Computed properties of Ta2HfAl9 (Fmmm)

Ta2HfAl9 was derived from Ta2NbAl9 (Fmmm; itself made from TaAl3 by substitution) by replacing Nb by Hf.

How was it computed?
r2SCAN: meta-GGA DFT (our DFT code), gave the structure
PBEsol: plane-wave DFT (our DFT code), relaxed for itself

Computing times, on virtual CPUs of a shared AMD EPYC server
Method | k-points | One run
r2SCAN (our DFT code) | 7×7×7 | 65 s on 1 CPU
PBEsol (our DFT code) | 7×7×7 | 50 s on 1 CPU
r2SCAN-L (VASP) | 7×7×7 | not given
MS2 (GPAW) | 7×7×7 | not given
HSE06 (our DFT code) | 7×7×7 | 56 s on 8 CPUs
One run is the wall time to compute the 12-atom cell from scratch, at fixed geometry with those k-points, plus any analysis of its bands, orbitals and charges, which differs between methods.

The resistivity is only the part that phonons cause in a perfect, ordered crystal, by the Boltzmann equation with harmonic phonons and no thermal expansion. In tests, half of 74 compounds measured 1.1 to 2 times r2SCAN's value, or 1.2 to 2.1 times PBEsol's, in part from their defects. A quarter measured more, carbides often several times as much, and a few about a third less than was computed. Spin-orbit coupling is left out, and can matter with Hf or Ta: in tests with Ta, W, Re, Ir and Pt, leaving it out put the resistivity 4 to 36% low. The mean over directions is the inverse of the mean conductivity, and is near a polycrystal's value.

Where are the atoms?
The crystal is orthorhombic (Fmmm). Its primitive cell in POSCAR format:
Ta2HfAl9
1.0
2.7302 4.3103 0
-2.7302 4.3103 0
2.7302 0 8.1908
Al Hf Ta
9 1 2
Direct
0.6679 0.3321 0.6641
0.0844 0.4156 0.8312
0.25 0.25 0.5
0 0 0
0.4156 0.0844 0.1688
0.5844 0.9156 0.8312
0.3321 0.6679 0.3359
0.75 0.75 0.5
0.9156 0.5844 0.1688
0.5 0.5 0
0.1669 0.8331 0.6662
0.8331 0.1669 0.3338

What does the calculation predict?
Property | r2SCAN | PBEsol
Formation energy (eV/atom) | −0.386 | −0.347
Volume per atom (Å³) | 16.07 | 15.99
Resistivity from phonons at 300 K (mean over directions), in μΩ cm | 21.1 | 21.4
Bulk modulus (GPa) | n/a | 130

It has no band gap in r2SCAN, and the states at the Fermi level are mainly Ta d and Hf d. It has none in HSE06 either.

What is known of its stability?
At 0 K, r2SCAN finds no imaginary vibration in a supercell of 96 atoms.